Triclinic SnCdZn2O4 from first principles

This crystal was modelled from MgCdZn2O4 (Cm; itself made from ZnO by substitution) by replacing Mg by Sn.

We optimised the atoms and lattice with plane-wave PBE in VASP. For comparison we relaxed it with the machine-learned potential SevenNet-l3i5.

Computing times, on virtual CPUs of a shared server
Method | k-points | One run
PBE (VASP) | 11×7×6 | 2.5 min on 6 CPUs
SevenNet-l3i5 | n/a | under 1 s on 1 CPU
One run is the wall time to compute the 8-atom cell from scratch, at fixed geometry with those k-points, plus any analysis of its bands, orbitals and charges, which differs between methods.

In PBE, the valence edge lies off the points of symmetry and was only roughly located, which at times puts the hole mass 10% or more off.

Triclinic, P1 (No. 1), with a = 3.457 Å, b = 6.210 Å, c = 6.450 Å, α = 117.8°, β = 97.7°, γ = 96.8°
O (0.009, 0.261, 0.910), (0.674, 0.371, 0.379), (0.329, 0.797, 0.848), (0.238, 0.835, 0.371)
Sn (0.933, 0.646, 0.996)
Zn (0.509, 0.165, 0.014), (0.246, 0.585, 0.490)
Cd (0.822, 0.100, 0.512)

Zn has 4 O at 1.99 to 2.08 Å; Cd has 4 O at 2.22 to 2.29 Å; Sn has 4 O at 2.14 to 2.63 Å.

Property | PBE | SevenNet-l3i5
Band gap (eV) | 0.45 | n/a
Formation energy (eV/atom) | −1.170 | n/a
Volume per atom (Å³) | 14.85 | 14.86
Bulk modulus (GPa) | n/a | 89
Harmonic-mean hole mass (m_e) | 1.49 | n/a

In PBE the gap is indirect; the valence edge is mainly O p and Sn s.

At 0 K, SevenNet-l3i5 finds no imaginary vibration in a supercell of 16 atoms.